Relaxed structures: Nb3Mo3PtAl

One point defect at a time was put into Nb3Mo3PtAl: Mo-on-Nb antisite; Pt-on-Nb antisite; Pt vacancy. The perfect cell has 32 atoms. Its lattice was held, and the atoms relaxed.

Nb3Mo3PtAl (R3), relaxed in r2SCAN:
{"group": "R3", "cell": {"a": 7.184, "c": 8.742}, "sites": [["Al", "3a", 0, 0, 0.5022], ["Mo", "9b", 0.0884, 0.4134, 0.4175], ["Nb", "9b", 0.0775, 0.6678, 0.9145], ["Pt", "3a", 0, 0, 0.0015]]}

Nb3Mo3PtAl (R3), relaxed in PBEsol:
{"group": "R3", "cell": {"a": 7.133, "c": 8.693}, "sites": [["Al", "3a", 0, 0, 0.4979], ["Mo", "9b", 0.0063, 0.2518, 0.2496], ["Nb", "9b", 0.0017, 0.7461, 0.7512], ["Pt", "3a", 0, 0, 0.9997]]}

A neutral Mo-on-Nb antisite in Nb3Mo3PtAl (R3), 32-atom cell, relaxed in r2SCAN:
32
Lattice="0 0 8.7418 -7.1843 4.1479 -2.9139 0 -8.2958 -2.9139" pbc="T T T"
Mo -5.421 -4.206 -3.656
Pt -3.596 -2.088 -2.909
Nb -2.68 -4.628 -2.173
Nb -6.257 -1.6 -2.167
Nb -6.266 1.599 -2.172
Mo -0.866 -6.719 -0.725
Mo -4.525 -3.598 -0.731
Mo -1.792 -2.115 -0.715
Mo -4.445 -0.486 -0.738
Pt -7.182 -0.002 -0.018
Nb -1.844 -4.149 0.748
Nb -6.284 -2.556 0.748
Nb -5.425 2.064 0.738
Nb -2.667 0.475 0.762
Al -3.598 -2.066 1.449
Mo -1.808 -6.282 2.166
Mo -4.441 -4.644 2.179
Mo -0.954 -1.515 2.2
Mo -5.391 -0.039 2.19
Pt -3.594 2.069 2.907
Mo -2.671 -0.486 3.631
Nb -2.669 -3.635 3.651
Nb -5.393 -2.074 3.666
Nb -6.263 2.555 3.658
Al -3.584 -6.217 4.346
Al -0.02 -0.007 4.349
Al -7.176 -0.002 4.358
Mo -0.924 -5.67 5.098
Mo -0.86 -2.572 5.094
Mo -4.492 0.542 5.081
Pt -0.001 -8.281 5.807
Nb -1.86 -0.033 6.542

A neutral Mo-on-Nb antisite in Nb3Mo3PtAl (R3), 32-atom cell, relaxed in PBEsol:
32
Lattice="0 0 8.6932 -7.1326 4.118 -2.8977 0 -8.236 -2.8977" pbc="T T T"
Mo -5.375 -4.162 -3.63
Pt -3.569 -2.065 -2.892
Nb -2.671 -4.601 -2.166
Nb -6.215 -1.573 -2.163
Nb -6.23 1.58 -2.168
Mo -0.866 -6.682 -0.718
Mo -4.48 -3.575 -0.724
Mo -1.788 -2.091 -0.713
Mo -4.42 -0.497 -0.728
Pt -7.131 -0.004 -0.003
Nb -1.817 -4.124 0.737
Nb -6.243 -2.543 0.735
Nb -2.651 0.484 0.749
Nb -5.381 2.045 0.727
Al -3.569 -2.051 1.442
Mo -1.8 -6.225 2.158
Mo -4.418 -4.621 2.172
Mo -0.934 -1.507 2.186
Mo -5.352 -0.029 2.182
Pt -3.566 2.052 2.899
Nb -2.651 -3.604 3.626
Nb -5.356 -2.063 3.64
Mo -2.658 -0.488 3.611
Nb -6.217 2.549 3.629
Al -3.561 -6.176 4.324
Al -7.128 0 4.332
Al -0.017 -0.005 4.325
Mo -0.908 -5.634 5.071
Mo -0.863 -2.557 5.067
Mo -4.457 0.534 5.056
Pt 0 -8.228 5.787
Nb -1.83 -0.029 6.506

A neutral Pt-on-Nb antisite in Nb3Mo3PtAl (R3), 32-atom cell, relaxed in r2SCAN:
32
Lattice="0 0 8.7418 -7.1843 4.1479 -2.9139 0 -8.2958 -2.9139" pbc="T T T"
Mo -5.457 -4.212 -3.666
Pt -3.587 -2.124 -2.9
Nb -2.694 -4.628 -2.185
Nb -6.259 -1.586 -2.188
Nb -6.275 1.587 -2.185
Mo -0.881 -6.709 -0.707
Mo -4.527 -3.609 -0.722
Mo -1.766 -2.082 -0.67
Mo -4.425 -0.499 -0.724
Pt -3.574 -6.226 -0.02
Pt -7.179 -0.042 0.018
Nb -6.282 -2.567 0.724
Nb -5.441 2.046 0.715
Nb -1.808 -4.145 0.758
Nb -2.68 0.508 0.775
Al -3.592 -2.077 1.432
Mo -0.845 -1.556 2.112
Mo -1.841 -6.271 2.17
Mo -4.439 -4.653 2.204
Mo -5.399 -0.012 2.225
Pt -7.182 -4.081 2.858
Pt -2.678 -0.55 3.614
Nb -6.273 2.568 3.646
Nb -2.667 -3.619 3.651
Nb -5.385 -2.045 3.684
Al -0.022 -0.015 4.336
Al -3.582 -6.212 4.367
Mo -0.921 -5.668 5.109
Mo -0.868 -2.592 5.113
Mo -4.519 0.597 5.113
Nb -1.892 -0.043 6.518
Al -0.009 -4.149 7.276

A neutral Pt-on-Nb antisite in Nb3Mo3PtAl (R3), 32-atom cell, relaxed in PBEsol:
32
Lattice="0 0 8.6932 -7.1326 4.118 -2.8977 0 -8.236 -2.8977" pbc="T T T"
Mo -5.409 -4.17 -3.645
Pt -3.562 -2.1 -2.883
Nb -2.678 -4.603 -2.173
Nb -6.217 -1.57 -2.177
Nb -6.232 1.573 -2.175
Mo -0.878 -6.668 -0.705
Mo -4.482 -3.585 -0.719
Mo -1.762 -2.062 -0.675
Mo -4.401 -0.502 -0.718
Pt -3.551 -6.182 -0.012
Pt -7.128 -0.038 0.022
Nb -1.792 -4.118 0.75
Nb -6.24 -2.554 0.717
Nb -5.395 2.032 0.711
Nb -2.663 0.505 0.766
Al -3.565 -2.062 1.426
Mo -0.838 -1.548 2.107
Mo -1.824 -6.216 2.16
Mo -4.413 -4.624 2.19
Mo -5.362 -0.008 2.207
Pt -7.131 -4.06 2.855
Nb -2.651 -3.59 3.629
Pt -2.663 -0.545 3.599
Nb -6.228 2.556 3.62
Nb -5.347 -2.033 3.658
Al -3.556 -6.169 4.342
Al -0.019 -0.014 4.311
Mo -0.907 -5.629 5.081
Mo -0.867 -2.572 5.08
Mo -4.487 0.585 5.09
Nb -1.863 -0.038 6.482
Al -0.01 -4.116 7.235

A neutral Pt vacancy in Nb3Mo3PtAl (R3), 32-atom cell, relaxed in r2SCAN:
{"group": "R3", "cell": {"a": 14.369, "c": 8.742}, "sites": [["Al", "3a", 0, 0, 0.5023], ["Al", "9b", 0.1665, 0.3344, 0.8337], ["Mo", "9b", 0.0031, 0.3755, 0.7422], ["Mo", "9b", 0.0038, 0.8766, 0.7444], ["Mo", "9b", 0.044, 0.8285, 0.0866], ["Mo", "9b", 0.1718, 0.7145, 0.0851], ["Nb", "9b", 0.0007, 0.125, 0.2493], ["Nb", "9b", 0.0383, 0.2076, 0.5819], ["Nb", "9b", 0.0406, 0.7067, 0.5803], ["Nb", "9b", 0.1778, 0.4767, 0.5914], ["Pt", "9b", 0.0021, 0.5001, 0.0042]]}

A neutral Pt vacancy in Nb3Mo3PtAl (R3), 32-atom cell, relaxed in PBEsol:
{"group": "R3", "cell": {"a": 14.265, "c": 8.693}, "sites": [["Al", "3a", 0, 0, 0.5022], ["Al", "9b", 0.1665, 0.334, 0.8337], ["Mo", "9b", 0.0028, 0.3757, 0.7434], ["Mo", "9b", 0.0029, 0.8765, 0.7456], ["Mo", "9b", 0.044, 0.8295, 0.0861], ["Mo", "9b", 0.1712, 0.7138, 0.0845], ["Nb", "9b", 0.0001, 0.6266, 0.2483], ["Nb", "9b", 0.0006, 0.1248, 0.2486], ["Nb", "9b", 0.0391, 0.2078, 0.5821], ["Nb", "9b", 0.1767, 0.4746, 0.5905], ["Pt", "9b", 0.0016, 0.4997, 0.0031]]}
